Crystal record: Zn2InScO5 (P63/mmc)

This crystal was modelled from Zn2InGaO5 (P63/mmc) by replacing Ga by Sc.

The geometry is from PBEsol (VASP, 520 eV cutoff) under symmetry constraints. Single-point runs followed with r2SCAN (VASP). Values from the machine-learned potential SevenNet-l3i5 follow a separate relaxation.

Computing times, on virtual CPUs of a shared server
Method | k-points | One run
PBEsol (VASP) | 7×7×1 | 6.2 min on 1 CPU
r2SCAN (VASP) | 7×7×1 | 36 min on 2 CPUs
SevenNet-l3i5 | n/a | 1.9 s on 1 CPU
One run is the wall time to compute the 18-atom cell from scratch, at fixed geometry with those k-points, plus any analysis of its bands, orbitals and charges, which differs between methods.

Property | Method and value
Band gap (eV) | PBEsol gives 1.59, r2SCAN gives 2.16
Formation energy (eV/atom) | PBEsol gives −2.074, SevenNet-l3i5 gives −2.007
Volume per atom (Å³) | PBEsol gives 12.51, SevenNet-l3i5 gives 13.01
Bulk modulus (GPa) | SevenNet-l3i5 gives 138
Harmonic-mean electron mass (m_e) | PBEsol gives 0.238
Harmonic-mean hole mass (m_e) | PBEsol gives 1.03

In PBEsol the gap is direct; the valence edge is mainly O p.

At 0 K, SevenNet-l3i5 finds no imaginary vibration in a supercell of 72 atoms.

Hexagonal, P63/mmc (No. 194), with a = 3.375 Å, c = 22.821 Å
O 4f (2/3, 1/3, 0.0458), 4e (0, 0, 0.1572), 2d (2/3, 1/3, 1/4)
Zn 4f (2/3, 1/3, 0.1314)
Sc 2b (0, 0, 1/4)
In 2a (0, 0, 0)

Sc has 5 O at 1.95 to 2.12 Å; Zn has 4 O at 1.95 to 2.04 Å; In has 6 O at 2.21 Å.